Computed properties of Zr4AgC2Bi (P-6m2)

Zr4AgC2Bi was derived from Zr4ZnC2Bi (P-6m2) by replacing Zn by Ag.

Structure relaxed by r2SCAN in the program VASP. Also run on that structure: the hybrid HSE06 (VASP). Relaxed separately: PBEsol (VASP) and the machine-learned potential MACE-MPA-0.

Computing times, on virtual CPUs of a shared Intel Xeon server
Method | k-points | One run
r2SCAN (VASP) | 12×12×3 | 4.6 min on 4 CPUs
PBEsol (VASP) | 12×12×3 | 2.5 min on 1 CPU
HSE06 (VASP) | 10×10×2 | 12 min on 16 CPUs
MACE-MPA-0 | n/a | under 1 s on 1 CPU
One run is the wall time to compute the 8-atom cell from scratch, at fixed geometry with those k-points, plus any analysis of its bands, orbitals and charges, which differs between methods. HSE06 (VASP) takes its exact exchange from every second k-point along each axis.

The formation energy's elemental references include diamond-cubic C. Optical values are for the mean permittivity over polarisations, from direct transitions, broadened by 0.1 eV or more, and lack excitons, local fields and phonons. They have a k-mesh of their own (18×18×4), which can leave them a few per cent off. Free electrons have Gaussian fillings of 0.2 eV here, and an assumed damping of 0.1 eV. In tests on known metals, the reflectance of orange or red light was typically 5 points off, but up to 30 in coloured ones such as copper and gold. In tests on known crystals, the index and extinction at 193 nm were typically 0.1 off, and at times 0.6. HSE06 tends to make a metal's bands too wide and its moments too large, so a GGA is often nearer to measurement. The density of states is a broadened average over interpolated bands, and can be 20% or more from the value at the Fermi level itself.

The crystal is hexagonal (P-6m2). Its primitive cell in POSCAR format:
Zr4AgC2Bi
1.0
1.6927 0 2.9318
-3.3854 0 0
0 -14.593 0
C Ag Zr Bi
2 1 4 1
Direct
0.6667 0.3333 0.2478
0.6667 0.3333 0.7522
0 0 0
0 0 0.3323
0 0 0.6677
0.3333 0.6667 0.162
0.3333 0.6667 0.838
0.3333 0.6667 0.5

Property | Method and value
Formation energy (eV/atom) | r2SCAN gives −0.658, PBEsol gives −0.621, MACE-MPA-0 gives −0.597
Volume per atom (Å³) | r2SCAN gives 18.10, PBEsol gives 17.54, MACE-MPA-0 gives 18.18
Reflectance at 589 nm (%) | r2SCAN gives 50.3, PBEsol gives 49.6
Refractive index at 589 nm | r2SCAN gives 2.46, PBEsol gives 2.81
Extinction coefficient at 193 nm | r2SCAN gives 2.03, PBEsol gives 2.33
Bulk modulus (GPa) | MACE-MPA-0 gives 118
Density of states at E_F (states/eV per atom) | r2SCAN gives 0.58, HSE06 gives 0.41, PBEsol gives 0.61

It has no band gap in r2SCAN, and the states at the Fermi level are mainly Zr d. It has none in HSE06 either.

At 0 K, MACE-MPA-0 finds no imaginary vibration in a supercell of 32 atoms.